Relaxed structures: AuGa2

In AuGa2, every Ga atom was replaced by Al, Ge or In. Each began in the structure of AuGa2, and the atoms and the lattice relaxed within its symmetry.

AuGa2 (Fm-3m), relaxed in PBEsol (GPAW):
{"group": "Fm-3m", "cell": {"a": 6.1}, "sites": [["Au", "4a", 0, 0, 0], ["Ga", "8c", 0.25, 0.25, 0.25]]}

AuGa2 (Fm-3m), relaxed in PW91+SOC (VASP):
{"group": "Fm-3m", "cell": {"a": 6.197}, "sites": [["Au", "4a", 0, 0, 0], ["Ga", "8c", 0.25, 0.25, 0.25]]}

AuGa2 (Fm-3m), relaxed in LAK (VASP):
{"group": "Fm-3m", "cell": {"a": 6.218}, "sites": [["Au", "4a", 0, 0, 0], ["Ga", "8c", 0.25, 0.25, 0.25]]}

AuGa2 (Fm-3m), relaxed in LDA (SIESTA):
{"group": "Fm-3m", "cell": {"a": 6.047}, "sites": [["Au", "4a", 0, 0, 0], ["Ga", "8c", 0.25, 0.25, 0.25]]}

AuAl2 (Fm-3m), relaxed in PW91+SOC (VASP):
{"group": "Fm-3m", "cell": {"a": 6.053}, "sites": [["Al", "8c", 0.25, 0.25, 0.25], ["Au", "4a", 0, 0, 0]]}

AuAl2 (Fm-3m), relaxed in LAK (VASP):
{"group": "Fm-3m", "cell": {"a": 6.038}, "sites": [["Al", "8c", 0.25, 0.25, 0.25], ["Au", "4a", 0, 0, 0]]}

AuGe2 (Fm-3m), relaxed in PBEsol (GPAW):
{"group": "Fm-3m", "cell": {"a": 6.215}, "sites": [["Au", "4a", 0, 0, 0], ["Ge", "8c", 0.25, 0.25, 0.25]]}

AuGe2 (Fm-3m), relaxed in PW91+SOC (VASP):
{"group": "Fm-3m", "cell": {"a": 6.315}, "sites": [["Au", "4a", 0, 0, 0], ["Ge", "8c", 0.25, 0.25, 0.25]]}

AuGe2 (Fm-3m), relaxed in LAK (VASP):
{"group": "Fm-3m", "cell": {"a": 6.363}, "sites": [["Au", "4a", 0, 0, 0], ["Ge", "8c", 0.25, 0.25, 0.25]]}

AuGe2 (Fm-3m), relaxed in LDA (SIESTA):
{"group": "Fm-3m", "cell": {"a": 6.188}, "sites": [["Au", "4a", 0, 0, 0], ["Ge", "8c", 0.25, 0.25, 0.25]]}

AuIn2 (Fm-3m), relaxed in PW91+SOC (VASP):
{"group": "Fm-3m", "cell": {"a": 6.679}, "sites": [["Au", "4a", 0, 0, 0], ["In", "8c", 0.25, 0.25, 0.25]]}

AuIn2 (Fm-3m), relaxed in LAK (VASP):
{"group": "Fm-3m", "cell": {"a": 6.741}, "sites": [["Au", "4a", 0, 0, 0], ["In", "8c", 0.25, 0.25, 0.25]]}

AuAl2 (Fm-3m), held on the lattice of AuGa2, relaxed in PBEsol (GPAW):
{"group": "Fm-3m", "cell": {"a": 6.1}, "sites": [["Al", "8c", 0.25, 0.25, 0.25], ["Au", "4a", 0, 0, 0]]}

AuAl2 (Fm-3m), held on the lattice of AuGa2, relaxed in PW91+SOC (VASP):
{"group": "Fm-3m", "cell": {"a": 6.197}, "sites": [["Al", "8c", 0.25, 0.25, 0.25], ["Au", "4a", 0, 0, 0]]}

AuAl2 (Fm-3m), held on the lattice of AuGa2, relaxed in LAK (VASP):
{"group": "Fm-3m", "cell": {"a": 6.217}, "sites": [["Al", "8c", 0.25, 0.25, 0.25], ["Au", "4a", 0, 0, 0]]}

AuAl2 (Fm-3m), held on the lattice of AuGa2, relaxed in LDA (SIESTA):
{"group": "Fm-3m", "cell": {"a": 6.047}, "sites": [["Al", "8c", 0.25, 0.25, 0.25], ["Au", "4a", 0, 0, 0]]}
